Relaxed structures from a DFT study of interstitial Zn in GeO2 (P42/mnm)

They can include metastable forms and reference structures, such as a clean host or a free molecule. Learned potentials proposed many of the starting structures, and made any amorphous part.

A periodic cell (Ge32O64Zn, charge +2), relaxed in r2SCAN:
97
Lattice="0 8.8233 -5.7402 8.8233 0 -5.7402 -8.8233 0 -5.7402" pbc="T T T"
O 0.884 7.997 -15.853
O -1.3 7.455 -14.367
O 1.329 5.776 -14.34
O 0.876 3.624 -12.929
O -0.859 5.269 -12.913
Ge -2.16 6.606 -12.918
Ge 2.222 6.625 -12.91
O -3.482 7.977 -12.947
O 0.891 7.983 -12.92
O 5.28 7.966 -12.926
O 1.21 1.555 -11.48
O -1.319 3.046 -11.481
Ge -4.38 4.396 -11.48
Ge -0.002 4.433 -11.48
O -3.062 5.782 -11.481
O 1.35 5.779 -11.481
O 5.748 5.764 -11.48
O -5.589 7.272 -11.481
O 7.424 7.433 -11.481
O -1.331 7.493 -11.48
O 3.091 7.468 -11.481
Ge 4.421 8.816 -11.481
Ge 8.556 8.816 -11.48
O 5.302 3.56 -10.056
Ge 2.222 6.625 -10.052
O -0.9 0.851 -10.013
Ge -2.222 2.223 -10.044
Ge 2.202 2.345 -10.014
O -3.522 3.56 -10.048
O 0.876 3.624 -10.032
O -5.256 5.205 -10.031
O -0.859 5.269 -10.048
O 3.558 5.263 -10.035
Ge -6.582 6.484 -10.016
Ge -2.16 6.605 -10.043
Ge 6.597 6.593 -10.026
O -3.482 7.978 -10.013
O 0.891 7.983 -10.041
O 5.28 7.965 -10.035
Ge 0.029 0.001 -8.605
Ge 4.414 0.004 -8.605
O -3.08 1.373 -8.594
O 1.372 1.363 -8.641
O 5.744 1.373 -8.628
O -5.71 3.053 -8.623
O -1.323 3.069 -8.626
O 3.114 3.053 -8.599
O 7.5 3.069 -8.595
Ge -4.37 4.399 -8.599
Ge -0.009 4.428 -8.6
Ge 4.453 4.399 -8.622
Ge 8.814 4.428 -8.621
O -3.058 5.759 -8.625
O 1.329 5.775 -8.621
O 5.765 5.759 -8.595
O -5.752 7.466 -8.642
O -1.301 7.455 -8.594
O 3.071 7.465 -8.579
O 3.551 0.845 -7.18
O -0.836 0.864 -7.187
Ge -2.153 2.236 -7.194
Ge 2.219 2.203 -7.168
Ge 6.602 2.223 -7.177
Ge -6.622 2.346 -7.206
O -3.522 3.56 -7.165
O 0.885 3.566 -7.186
O 5.302 3.56 -7.173
O 3.567 5.204 -7.19
O -5.266 5.263 -7.186
O -0.859 5.267 -7.166
Ge 2.242 6.482 -7.205
Ge -2.227 6.593 -7.194
O -5.263 0.833 -7.108
O 0.883 7.996 -7.108
Zn -6.601 0.001 -5.744
Ge -4.113 0.015 -5.74
Ge 0.02 0.013 -5.741
O 5.771 1.337 -5.74
O -2.977 1.392 -5.741
O 1.351 1.359 -5.74
O 3.093 3.049 -5.74
O -5.736 3.086 -5.74
O -1.306 3.066 -5.741
Ge -4.389 4.433 -5.74
Ge 0.009 4.396 -5.74
O 1.354 5.743 -5.74
O -5.264 0.833 -4.374
O 3.551 0.845 -4.3
O -0.836 0.864 -4.294
Ge -2.153 2.236 -4.287
Ge 2.22 2.203 -4.312
O 0.885 3.565 -4.295
O -0.859 5.267 -4.315
Ge 0.029 0 -2.876
Ge 4.415 0.004 -2.876
O 1.372 1.363 -2.839
O -0.9 0.85 -1.468

A periodic cell (Ge32O64Zn, charge +2), relaxed in r2SCAN:
97
Lattice="0 8.8233 -5.7402 8.8233 0 -5.7402 -8.8233 0 -5.7402" pbc="T T T"
O 0.869 7.993 -15.844
O -1.361 7.46 -14.411
Ge -0.002 8.822 -14.356
O 3.068 7.5 -14.34
O 0.863 3.562 -12.939
O -0.847 5.286 -12.937
Ge -2.202 6.62 -12.924
Ge 2.193 6.611 -12.923
O 0.838 7.947 -12.937
O -3.56 7.961 -12.943
O 5.222 7.964 -12.94
Ge 0.01 0.277 -11.514
O -1.339 3.064 -11.499
O 3.062 3.086 -11.492
Ge 0.003 4.416 -11.494
O -3.053 5.747 -11.5
O 1.349 5.748 -11.493
O -5.741 7.48 -11.496
O -1.358 7.483 -11.494
O 3.046 7.485 -11.499
O 7.279 7.618 -11.493
Ge -0.011 8.816 -11.494
Ge -2.222 2.233 -10.06
O -3.554 3.537 -10.064
O 5.263 3.544 -10.065
O 0.855 3.557 -10.051
O -0.855 5.28 -10.057
O 3.558 5.282 -10.051
Ge -2.208 6.613 -10.067
Ge 2.198 6.619 -10.066
O 0.847 7.952 -10.059
O -0.849 0.909 -10.037
Ge 2.225 2.236 -10.042
O -5.194 5.264 -10.044
Ge -6.439 6.596 -10.023
Ge 6.43 6.638 -10.023
O -3.565 7.95 -10.05
O 5.187 7.969 -10.045
O -7.47 5.774 -8.669
O -3.071 1.336 -8.642
O 1.364 1.323 -8.636
O -5.758 3.072 -8.643
O -1.373 3.09 -8.607
O 3.063 3.067 -8.613
O 7.452 3.087 -8.637
Ge -4.389 4.381 -8.611
Ge -0.009 4.427 -8.63
Ge 4.407 4.388 -8.631
O -3.047 5.726 -8.627
O 5.75 5.73 -8.602
O 1.348 5.768 -8.604
O -1.356 7.463 -8.603
O 3.039 7.506 -8.626
Ge -0.001 8.803 -8.631
O -0.871 0.844 -7.2
O -5.269 0.876 -7.178
O 3.554 0.871 -7.191
Ge -6.591 2.244 -7.21
Ge -2.238 2.165 -7.208
Ge 2.217 2.175 -7.191
Ge 6.595 2.235 -7.192
O -3.56 3.533 -7.177
O 0.849 3.5 -7.228
O 5.259 3.538 -7.19
O -5.271 5.27 -7.202
O 3.594 5.269 -7.198
Ge -2.303 6.628 -7.212
Ge 2.294 6.6 -7.213
O -0.82 5.29 -7.112
O 0.807 7.941 -7.108
Ge -4.396 0.006 -5.755
Ge 4.387 0.017 -5.76
O -3.07 1.323 -5.752
O 1.328 1.345 -5.757
O 5.773 1.334 -5.755
O -7.437 1.417 -5.761
O -1.392 2.991 -5.76
O 3.042 3.074 -5.755
Ge -0.018 4.136 -5.772
Ge -4.435 4.403 -5.754
Ge 4.426 4.392 -5.759
O 1.532 5.615 -5.751
O -3.092 5.753 -5.755
Zn -0.005 6.62 -5.482
O -0.874 5.239 -4.367
O -0.865 0.849 -4.309
O -5.271 0.864 -4.326
O 3.546 0.872 -4.324
Ge -2.234 2.174 -4.303
Ge 2.214 2.175 -4.319
O 0.842 3.5 -4.296
Ge -4.415 0.021 -2.891
Ge 4.382 0.026 -2.871
O -3.071 1.342 -2.873
O 1.364 1.319 -2.866
Ge -0.004 4.412 -2.876
O -0.859 0.91 -1.49

A periodic cell (Ge32O64Zn, charge +2), relaxed in r2SCAN:
97
Lattice="0 8.8233 -5.7402 8.8233 0 -5.7402 -8.8233 0 -5.7402" pbc="T T T"
O 0.906 7.971 -15.799
O -1.286 7.478 -14.35
Ge 0.063 4.683 -14.327
Ge -4.342 8.806 -14.345
O 0.86 3.534 -12.998
O -0.807 5.324 -12.879
Ge -2.175 6.645 -12.918
Ge 2.285 6.659 -12.899
O 5.313 7.945 -12.934
O -3.512 7.951 -12.918
O 0.918 7.978 -12.91
O -1.304 3.058 -11.502
O 3.086 3.097 -11.486
Ge -4.355 4.434 -11.481
Ge 0.054 4.395 -11.48
O 1.417 5.734 -11.501
O -3.017 5.755 -11.494
O -5.708 7.481 -11.495
O -1.318 7.494 -11.476
O 3.118 7.487 -11.466
Ge -4.371 8.802 -11.481
Ge 0.046 8.813 -11.495
Ge 4.491 8.794 -11.499
O -0.802 0.872 -10.051
O -3.515 3.536 -10.058
O 0.897 3.541 -10.052
O 5.233 3.563 -10.064
O -0.81 5.266 -10.06
Ge -6.547 6.649 -10.066
Ge -2.179 6.59 -10.065
O 0.894 7.918 -10.067
Ge -2.154 2.204 -10.045
Ge 2.25 2.209 -10.043
O -5.22 5.276 -10.046
O 3.599 5.287 -10.044
Ge 2.265 6.592 -10.048
Ge 6.654 6.645 -10.048
O 5.321 7.95 -10.043
O -3.508 7.961 -10.046
Ge 0.056 0.006 -8.617
O -3 1.338 -8.61
O 1.402 1.339 -8.613
O -5.686 3.067 -8.609
O -1.306 3.074 -8.614
O 3.096 3.077 -8.61
O 7.354 3.193 -8.619
Ge -4.341 4.421 -8.616
Ge 0.04 4.407 -8.618
Ge 4.439 4.431 -8.604
O -3.017 5.737 -8.619
O 5.824 5.748 -8.614
O -7.388 5.833 -8.606
O 1.384 5.757 -8.61
O -1.337 7.406 -8.606
O -5.711 7.499 -8.618
O 3.096 7.489 -8.614
Ge 0.034 8.563 -8.589
Ge -4.385 8.815 -8.616
O -5.19 0.859 -7.174
O -0.792 0.874 -7.172
O 3.603 0.858 -7.166
Ge -6.502 2.195 -7.159
Ge -2.147 2.211 -7.185
Ge 2.245 2.201 -7.186
Ge 6.598 2.215 -7.159
O 0.889 3.538 -7.172
O -3.506 3.554 -7.166
O 5.286 3.552 -7.174
O -5.218 5.291 -7.195
O -0.822 5.259 -7.171
O 3.609 5.286 -7.176
Ge -2.187 6.58 -7.161
Ge 2.271 6.593 -7.179
O 0.903 7.914 -7.14
O -3.031 1.325 -5.774
O -7.424 1.356 -5.761
O 3.129 3.088 -5.775
Ge -4.395 4.442 -5.76
Ge 0.051 4.423 -5.757
O -1.32 7.501 -5.76
Ge -8.782 0.018 -5.739
O 5.832 1.315 -5.746
O 1.402 1.37 -5.691
O -1.305 3.043 -5.689
O -3.021 5.75 -5.726
O 1.413 5.745 -5.736
O -0.85 0.8 -4.276
O 3.685 0.849 -4.323
O -5.211 0.878 -4.319
Ge -2.365 2.226 -4.346
Ge 2.464 2.187 -4.348
O 0.951 3.617 -4.278
O -0.798 5.317 -4.327
Zn 0.049 2.213 -3.316
O 1.561 1.22 -2.881
O -3.041 1.343 -2.869
O -0.764 0.88 -1.515

A periodic cell (Ge78O156Zn, charge +2), relaxed in r2SCAN:
235
Lattice="0 13.235 2.8701 -13.235 0 2.8701 8.8233 4.4117 11.4803" pbc="T T T"
O -5.266 0.864 1.432
Ge -2.242 2.249 1.442
O -0.885 5.292 1.442
O -0.91 0.862 1.458
O 1.359 1.369 2.831
O -7.399 1.411 2.869
O -3.076 1.364 2.871
O -5.734 3.091 2.87
O -1.349 3.077 2.867
Ge -8.79 4.445 2.869
Ge -4.403 4.43 2.875
Ge -0.023 4.446 2.887
O -7.458 5.767 2.868
O -3.07 5.764 2.872
O 1.342 5.771 2.875
O -5.751 7.47 2.868
O -1.363 7.467 2.872
Ge -0.031 8.789 2.871
O -3.087 10.144 2.871
O -9.681 0.836 4.235
O 0.858 12.403 4.237
Ge -2.206 2.213 4.306
Ge 2.198 2.21 4.311
Ge -6.57 2.252 4.328
Ge -11.053 2.365 4.331
O -12.393 3.632 4.315
O -7.951 3.564 4.305
O -3.547 3.56 4.309
O 0.855 3.557 4.298
O -9.676 5.27 4.308
O -5.26 5.27 4.316
O -0.867 5.277 4.321
Ge -11.028 6.617 4.305
Ge -6.593 6.609 4.311
Ge -2.214 6.612 4.313
Ge 2.209 6.611 4.31
O -7.937 7.942 4.298
O -3.55 7.954 4.305
O 0.857 7.963 4.309
O -9.664 9.602 4.295
O -5.259 9.659 4.315
O -0.87 9.67 4.306
Ge -6.581 10.986 4.299
Ge -2.249 10.982 4.328
O -3.556 12.371 4.309
O -7.487 1.363 5.721
O -1.342 3.063 5.741
O 3.067 3.063 5.738
Ge -8.796 4.434 5.748
Ge 0.004 4.407 5.748
O -7.457 5.758 5.745
O 1.346 5.754 5.742
O -10.16 7.462 5.741
O -5.745 7.464 5.749
O -1.355 7.467 5.746
O 3.068 7.463 5.747
Ge -8.781 8.769 5.74
Ge -4.401 8.791 5.748
Ge -0.021 8.798 5.746
O -11.901 10.134 5.739
O -7.473 10.162 5.741
O -10.031 11.672 5.739
O -5.763 11.885 5.739
O -1.336 11.875 5.722
Zn -11.028 13.234 5.739
Ge -4.406 13.241 5.742
Ge 0.006 13.239 5.74
Ge -8.528 13.263 5.739
O -10.15 3.08 5.754
O -5.744 3.075 5.762
Ge -4.391 4.415 5.751
O -3.061 5.757 5.751
O -3.074 10.156 5.761
O 1.326 10.159 5.751
Ge -6.621 2.202 7.18
O 0.86 3.549 7.18
O -7.957 3.554 7.178
O -3.542 3.551 7.185
O 5.275 3.552 7.182
O -9.673 5.272 7.179
O -5.256 5.265 7.186
O -0.857 5.264 7.183
O 3.551 5.263 7.177
Ge -6.594 6.601 7.189
Ge -2.199 6.606 7.188
Ge 2.203 6.609 7.178
O -7.937 7.941 7.184
O -3.543 7.95 7.186
O 0.854 7.957 7.177
O -9.665 9.603 7.183
O -5.257 9.659 7.176
O -0.862 9.678 7.175
O 3.551 9.68 7.158
Ge -11.004 10.87 7.198
Ge -6.578 10.989 7.181
Ge -2.197 11.032 7.179
Ge 2.209 11.032 7.175
O -7.914 12.376 7.196
O -3.547 12.379 7.17
O 0.87 12.387 7.156
O -5.268 14.098 7.177
O -0.852 14.099 7.162
O -5.752 3.061 8.615
O -1.341 3.061 8.616
O 3.062 3.062 8.613
Ge -8.819 4.41 8.615
Ge -4.404 4.402 8.619
Ge 0.002 4.405 8.615
Ge 4.407 4.411 8.611
O -3.061 5.749 8.623
O -7.463 5.75 8.621
O 1.342 5.752 8.617
O 5.749 5.767 8.614
O -5.745 7.468 8.623
O -1.343 7.469 8.62
O 3.061 7.474 8.609
Ge -8.799 8.787 8.623
Ge -4.395 8.813 8.616
Ge 0.001 8.823 8.61
Ge 4.396 8.833 8.603
O -7.477 10.165 8.604
O -3.06 10.172 8.611
O 1.344 10.176 8.6
O -10.184 11.872 8.567
O -5.747 11.879 8.607
O -1.341 11.893 8.604
O 3.063 11.896 8.597
Ge -8.829 13.237 8.607
Ge -4.405 13.235 8.61
Ge -0.002 13.24 8.604
Ge 4.406 13.244 8.601
O -3.06 14.583 8.607
O 1.342 14.584 8.604
Ge -2.209 6.614 10.044
Ge 2.199 6.614 10.041
Ge 6.58 6.657 10.04
O 0.863 7.969 10.045
O 5.258 7.987 10.044
O -5.275 9.686 10.031
O -0.853 9.689 10.043
O 3.544 9.696 10.034
Ge -6.623 11.035 10.037
Ge -2.202 11.036 10.043
Ge 2.2 11.04 10.032
O -7.976 12.381 10.03
O -3.549 12.383 10.044
O 0.858 12.382 10.036
O 5.257 12.382 10.034
O -9.697 14.091 10.024
O -5.274 14.094 10.04
O -0.859 14.096 10.04
O 3.543 14.095 10.036
Ge -2.203 15.438 10.045
Ge 2.204 15.442 10.045
O 0.853 3.547 10.058
O -3.536 3.555 10.067
O -5.257 5.266 10.061
O -0.869 5.258 10.064
O 3.548 5.267 10.051
Ge -6.61 6.611 10.053
O -7.959 7.96 10.059
O -3.55 7.966 10.062
Ge -4.404 4.41 11.484
Ge -0.004 4.406 11.48
Ge 4.406 4.406 11.48
O -3.049 5.775 11.524
O 1.337 5.771 11.499
O 5.764 5.762 11.481
O -5.756 7.481 11.487
O -1.325 7.487 11.469
O 3.075 7.49 11.459
O 7.474 7.484 11.48
Ge 0.022 8.848 11.474
Ge -4.434 8.859 11.467
Ge 4.402 8.855 11.472
O -7.488 10.179 11.467
O -3.067 10.183 11.473
O 1.356 10.179 11.475
O 5.747 10.182 11.471
O -5.77 11.896 11.47
O -1.345 11.892 11.479
O 3.062 11.889 11.469
O 7.459 11.888 11.475
Ge -4.415 13.236 11.476
Ge -0.003 13.239 11.472
Ge 4.393 13.232 11.47
O -7.482 14.585 11.477
O -3.065 14.583 11.483
O 1.344 14.582 11.48
O 5.745 14.572 11.46
O -5.32 5.272 12.895
Ge 2.251 6.665 12.893
Ge -2.229 6.776 12.893
O -3.568 8.043 12.908
O 0.871 7.976 12.914
O 5.26 7.987 12.906
O -5.296 9.705 12.906
O -0.856 9.682 12.912
O 3.552 9.692 12.915
Ge -6.64 11.046 12.902
Ge -2.209 11.034 12.91
Ge 2.217 11.034 12.907
Ge 6.595 11.038 12.91
O -3.561 12.374 12.912
O 0.868 12.369 12.899
O 5.262 12.377 12.905
O -5.277 14.092 12.913
O -0.853 14.089 12.922
O 3.548 14.086 12.912
O 7.953 14.083 12.915
Ge -6.613 15.445 12.912
Ge -2.196 15.435 12.908
Ge 2.207 15.433 12.914
Ge 6.572 15.394 12.894
O 5.269 16.783 12.914
O -0.856 5.244 12.984
Ge -4.453 8.877 14.349
O -3.074 10.184 14.349
O -1.34 11.875 14.345
Ge -4.437 13.213 14.343
Ge 0.025 13.2 14.334
Ge 4.404 13.217 14.345
O -3.083 14.566 14.336
O 3.076 16.282 14.35
O -3.203 5.974 14.352
O -1.332 7.513 14.351
O 1.351 14.569 14.353
O 7.401 16.236 14.352
O -5.746 16.284 14.37
O -1.357 16.277 14.39
Ge 8.53 17.62 14.352
O -3.557 12.377 15.782
Ge -2.18 15.28 15.759
O 0.911 16.784 15.763
O -3.552 16.811 15.856

A periodic cell (Ge32O64Zn, charge +2), relaxed in r2SCAN:
97
Lattice="0 8.8233 -5.7402 8.8233 0 -5.7402 -8.8233 0 -5.7402" pbc="T T T"
O 0.742 7.879 -15.8
O -1.355 7.468 -14.353
O 1.336 5.725 -14.314
Ge -0.036 8.82 -14.335
O -3.518 7.957 -12.954
O 0.847 3.563 -12.915
O -0.869 5.269 -12.922
Ge -2.189 6.599 -12.917
Ge 2.211 6.633 -12.909
O 5.248 7.944 -12.923
O 0.864 7.979 -12.926
O 1.252 1.47 -11.469
O -1.344 3.057 -11.48
O 3.057 3.099 -11.49
Ge -0.023 4.438 -11.494
Ge 4.42 4.436 -11.48
O -3.072 5.77 -11.48
O 1.339 5.77 -11.489
O 5.744 5.752 -11.476
O -5.669 7.356 -11.47
O -1.356 7.493 -11.488
O 3.065 7.481 -11.482
O 7.395 7.453 -11.493
Ge 4.407 8.82 -11.477
Ge 8.579 8.809 -11.516
O -3.547 3.542 -10.052
O -0.87 5.285 -10.051
Ge 2.198 6.621 -10.052
O -0.896 0.855 -10.036
Ge -2.232 2.217 -10.048
Ge 2.186 2.445 -10.009
O 5.26 3.549 -10.047
O 0.833 3.634 -10.034
O -5.25 5.193 -10.033
O 3.535 5.265 -10.04
Ge -6.604 6.382 -10.012
Ge -2.184 6.609 -10.047
Ge 6.591 6.599 -10.033
O -3.52 7.972 -10.036
O 0.861 7.965 -10.046
O 5.259 7.961 -10.039
O 1.381 1.342 -8.676
O -5.797 7.483 -8.677
O -3.078 1.362 -8.596
O 5.762 1.358 -8.613
O -5.738 3.045 -8.606
O -1.346 3.079 -8.628
O 3.072 3.102 -8.574
O 7.471 3.074 -8.606
Ge -4.383 4.376 -8.593
Ge -0.032 4.45 -8.594
Ge 4.43 4.432 -8.611
Ge 8.801 4.396 -8.612
O -3.071 5.747 -8.628
O 1.322 5.781 -8.606
O 5.759 5.752 -8.606
O -1.337 7.465 -8.596
O 3.049 7.484 -8.602
Ge 0.012 8.818 -8.619
O 3.544 0.847 -7.186
O -0.84 0.882 -7.182
Ge -6.625 2.245 -7.193
Ge -2.171 2.237 -7.193
Ge 2.197 2.194 -7.17
Ge 6.596 2.228 -7.176
O 0.844 3.543 -7.191
O -3.542 3.55 -7.159
O 5.276 3.558 -7.181
O -5.26 5.282 -7.191
O -0.875 5.275 -7.16
O 3.559 5.265 -7.175
Ge -2.245 6.588 -7.194
Ge 2.209 6.583 -7.193
O -5.281 0.823 -7.109
O 0.865 8.005 -7.11
Ge -4.172 0.018 -5.776
O -2.988 1.373 -5.753
Ge 4.429 4.391 -5.753
O 1.349 5.726 -5.752
Ge 0.001 0.006 -5.737
O 1.344 1.345 -5.742
O 5.763 1.333 -5.748
O -1.336 3.074 -5.736
O 3.068 3.056 -5.748
Ge -0.012 4.39 -5.74
Zn -6.62 0.001 -5.041
O -5.158 0.947 -4.32
O -0.851 0.866 -4.3
O 3.548 0.861 -4.305
Ge -2.184 2.228 -4.293
Ge 2.209 2.204 -4.311
O 0.872 3.561 -4.299
O -0.853 5.277 -4.308
Ge -4.382 0.006 -2.855
Ge 4.397 0.008 -2.877
O 1.358 1.342 -2.861
O -0.898 0.869 -1.475

A periodic cell (Ge32O64Zn, charge +2), relaxed in r2SCAN:
97
Lattice="0 8.8233 -5.7402 8.8233 0 -5.7402 -8.8233 0 -5.7402" pbc="T T T"
O 0.648 7.826 -15.786
O -1.419 7.491 -14.337
Ge -0.14 8.818 -14.327
O 0.84 7.988 -12.95
O 0.834 3.54 -12.899
O -0.864 5.296 -12.935
Ge -2.223 6.608 -12.901
Ge 2.205 6.648 -12.913
O -3.567 7.948 -12.926
O 5.255 7.949 -12.905
O -1.354 3.098 -11.47
O 3.052 3.137 -11.511
Ge -0.032 4.468 -11.502
Ge 4.424 4.458 -11.48
O -3.063 5.757 -11.47
O 1.343 5.783 -11.492
O -1.359 7.503 -11.49
O 3.047 7.509 -11.486
O 7.404 7.491 -11.495
Ge 8.684 8.817 -11.507
O 1.373 1.357 -11.411
O -5.789 7.497 -11.412
Zn 2.203 0.014 -10.047
O -0.885 0.885 -10.047
Ge -2.229 2.229 -10.045
Ge 2.186 2.506 -10.045
O -3.558 3.544 -10.045
O 0.808 3.644 -10.046
O 5.251 3.557 -10.045
O -5.224 5.213 -10.045
O -0.859 5.311 -10.045
O 3.538 5.29 -10.046
Ge -6.604 6.35 -10.046
Ge -2.189 6.625 -10.046
Ge 2.195 6.641 -10.045
Ge 6.594 6.614 -10.046
O -3.533 7.97 -10.045
O 0.848 7.971 -10.046
O 5.249 7.968 -10.045
O 1.373 1.357 -8.679
O -5.789 7.497 -8.679
O -3.058 1.352 -8.6
O -5.76 3.072 -8.598
O -1.354 3.098 -8.621
O 3.053 3.138 -8.579
O 7.47 3.094 -8.611
Ge -4.386 4.387 -8.589
Ge -0.031 4.467 -8.588
Ge 4.424 4.46 -8.611
O -7.469 5.716 -8.58
O -3.062 5.757 -8.621
O 1.343 5.782 -8.599
O 5.76 5.761 -8.611
O -1.358 7.502 -8.601
O 3.047 7.509 -8.605
O -0.849 0.905 -7.167
O 3.565 0.867 -7.208
Ge -6.622 2.206 -7.178
Ge -2.194 2.246 -7.189
Ge 2.201 2.207 -7.172
Ge 6.629 2.247 -7.162
O 0.835 3.539 -7.192
O -3.554 3.558 -7.156
O 5.27 3.56 -7.194
O -5.251 5.314 -7.191
O -0.864 5.296 -7.157
O 3.573 5.314 -7.159
Ge -2.223 6.608 -7.189
Ge 2.206 6.647 -7.179
O -5.258 0.866 -7.142
O 0.841 7.988 -7.142
Ge -4.276 0.036 -5.767
O -2.997 1.363 -5.754
O 5.765 1.353 -5.75
O 3.063 3.073 -5.752
Ge 4.437 4.388 -5.761
O 1.355 5.716 -5.771
Ge 0.004 0.012 -5.737
Ge 4.402 0.019 -5.735
O 1.36 1.345 -5.746
O -1.353 3.094 -5.741
Ge -0.017 4.395 -5.742
O -3.064 5.76 -5.74
O -0.841 0.886 -4.306
O 3.559 0.885 -4.305
O -5.064 1.026 -4.306
Ge -2.187 2.24 -4.305
Ge 2.212 2.215 -4.306
O 0.868 3.564 -4.306
O -0.843 5.298 -4.306
Ge 0.005 0.012 -2.875
Ge 4.402 0.018 -2.875
O 1.36 1.345 -2.865
O -2.998 1.363 -2.857
Ge -0.016 4.395 -2.87
Ge -4.278 0.037 -2.843
O -0.849 0.906 -1.446

A periodic cell (Ge32O64Zn, charge +2), relaxed in HSE06:
97
Lattice="0 8.8233 -5.7402 8.8233 0 -5.7402 -8.8233 0 -5.7402" pbc="T T T"
O 0.867 8.003 -15.857
O -1.313 7.457 -14.367
O 1.343 5.77 -14.347
O 0.866 3.631 -12.928
O -0.852 5.272 -12.918
Ge -2.155 6.604 -12.916
Ge 2.225 6.628 -12.912
O -3.481 7.982 -12.932
O 0.886 7.986 -12.927
O 5.27 7.967 -12.928
O 1.238 1.564 -11.48
O -1.332 3.055 -11.48
O 3.084 3.097 -11.481
Ge -4.372 4.386 -11.48
Ge -0.008 4.442 -11.48
O -3.047 5.774 -11.481
O 1.355 5.787 -11.481
O 5.755 5.764 -11.481
O -5.617 7.264 -11.481
O 7.407 7.43 -11.481
O -1.325 7.482 -11.481
O 3.081 7.471 -11.481
Ge 4.416 8.818 -11.481
Ge 8.537 8.792 -11.48
O 5.301 3.565 -10.053
O -0.9 0.847 -10.029
Ge -2.226 2.224 -10.047
Ge 2.192 2.361 -10.02
O -3.529 3.557 -10.043
O 0.866 3.63 -10.033
O -5.247 5.198 -10.033
O -0.852 5.272 -10.044
O 3.568 5.265 -10.037
Ge -6.572 6.467 -10.021
Ge -2.155 6.604 -10.045
Ge 2.225 6.628 -10.05
Ge 6.59 6.591 -10.021
O -3.481 7.982 -10.029
O 0.886 7.986 -10.034
O 5.27 7.967 -10.033
Ge -4.409 0.001 -8.61
Ge 0.028 0.004 -8.611
O -3.067 1.372 -8.594
O 1.372 1.375 -8.646
O 5.757 1.372 -8.626
O -5.723 3.059 -8.615
O -1.327 3.066 -8.628
O 3.1 3.059 -8.607
O 7.496 3.066 -8.592
Ge -4.371 4.401 -8.595
Ge -0.01 4.428 -8.595
Ge 4.452 4.4 -8.626
Ge 8.813 4.428 -8.626
O -3.054 5.762 -8.628
O 1.344 5.77 -8.614
O 5.769 5.762 -8.592
O -5.753 7.452 -8.646
O -1.313 7.457 -8.594
O 3.07 7.452 -8.575
O 3.557 0.842 -7.187
O -0.828 0.861 -7.188
Ge -2.148 2.238 -7.199
Ge 2.218 2.2 -7.173
Ge 6.598 2.224 -7.174
Ge -6.632 2.363 -7.201
O -3.523 3.565 -7.168
O 0.875 3.564 -7.184
O 5.295 3.557 -7.178
O 3.577 5.197 -7.188
O -5.256 5.264 -7.184
O -0.857 5.264 -7.167
Ge 2.251 6.466 -7.2
Ge -2.233 6.591 -7.2
O -5.248 0.826 -7.105
O 0.867 8.002 -7.105
Zn -6.602 0.002 -5.744
Ge -4.094 0.037 -5.74
Ge 0.026 0.01 -5.741
O 5.767 1.345 -5.74
O -2.966 1.398 -5.74
O 1.362 1.357 -5.74
O 3.087 3.042 -5.74
O -1.312 3.065 -5.741
Ge -4.385 4.437 -5.74
Ge 0.004 4.391 -5.741
O 1.357 5.73 -5.74
O -5.248 0.826 -4.377
O 3.556 0.842 -4.294
O -0.828 0.861 -4.293
Ge -2.147 2.238 -4.282
Ge 2.218 2.2 -4.308
O 0.875 3.564 -4.296
O -0.858 5.264 -4.314
Ge -4.409 0.001 -2.871
Ge 0.028 0.004 -2.87
O 1.372 1.376 -2.835
O -0.899 0.847 -1.452
